Crystal record: HgCoMn4O8 (F-43m)

The starting structure is that of CoZnFe4O8 (F-43m), with Fe replaced by Mn, and Zn replaced by Hg.

Method
VASP relaxed the atoms and the lattice in PBE+U, with PBE PAW potentials (O, Mn_pv, Co, Hg), a 520 eV cutoff, Gaussian smearing of 0.05 eV, U = 3.9 eV on Mn d, U = 3.32 eV on Co d and 5×5×5 k-points along the computed cell's own vectors. r2SCAN was run once at that geometry, with no U, from the same starting spins. The spins are collinear and spin–orbit coupling is left out, so no moment has an orbital part. An atom's moment is the part within a sphere round it, so the atoms' moments needn't add up to the cell's. In a test, such moments on V to Ni lay typically 0.2 to 0.4 μB from measured ordered moments. In a test, a search of spin orders like the one below ended with antiparallel spins for three in four known antiferromagnets, and with parallel ones for seven in eight ferromagnets.

Computing times, on virtual CPUs of a shared Intel Xeon server
Method | k-points | Work | Runs | Total CPU time
PBE+U (VASP) | 5×5×5 | 1 cell of 14 atoms, relaxed | 12 | 3.9 h
r2SCAN (VASP) | 5×5×5 | 1 cell of 14 atoms, fixed geometry | 1 | 18 min
A total includes any relaxation, mostly from another method's geometry, and further runs for band edges, spin states, other properties or references, whose cells and meshes can differ.

A machine-learned potential finds that the relaxed structure, once disturbed, distorts and gains about 53 meV per atom or more. In a metal, r2SCAN tends to overstate moments. The PBE+U formation energy is against the pure elements, each relaxed by the same method but with no U on Mn or Co. It includes the fitted corrections of Wang et al. (2021) that the Materials Project uses: −0.687 eV for each O, −1.668 eV for each Mn and −1.638 eV for each Co. In a test on known compounds, such values lay typically 0.05 eV per atom from measured enthalpies, and over 0.18 in one case of ten. It doesn't show whether the crystal is stable against other compounds.

Results
Net spin moment of the 14-atom cell: PBE+U gives 13.00 μB, r2SCAN gives 13.00 μB
Formation energy: PBE+U gives −1.650 eV/atom
Volume: PBE+U gives 12.05 Å³ per atom

In PBE+U the state given has antiparallel spins that don't cancel, and no gap or one of under 0.1 eV. Its spins started with sizes of 5 μB on Mn and 0.6 μB on Co. The crystal was first relaxed from a start with parallel spins, and two other patterns of signs were then tried at that geometry. The lower lay 42 meV per atom of Co or Mn below the first state, so it was relaxed in its turn and is the one given. The first had parallel spins, with a net moment of 19.00 μB for this cell. An order that wasn't tried may lie lower. The relaxation kept the symmetry of the atoms and their starting spins. Any distortions of under 0.02 Å were then averaged out.

Structure
The crystal is cubic, F-43m (No. 216), with a = 8.771 Å. These and the sites are of the conventional cell, and the computed one has 14 atoms.

Element | Site | Position | Spin moment in PBE+U (μB) | Spin moment in r2SCAN (μB)
O | 16e | 0.1456, 0.1456, 0.8544 | −0.14 | −0.05
O | 16e | 0.1146, 0.1146, 0.3854 | −0.12 | −0.07
Mn | 16e | 0.1236, 0.1236, 0.6236 | 4.08 | 3.88
Co | 4c | 1/4, 1/4, 1/4 | −2.67 | −2.60
Hg | 4a | 0, 0, 0 | 0.04 | 0.06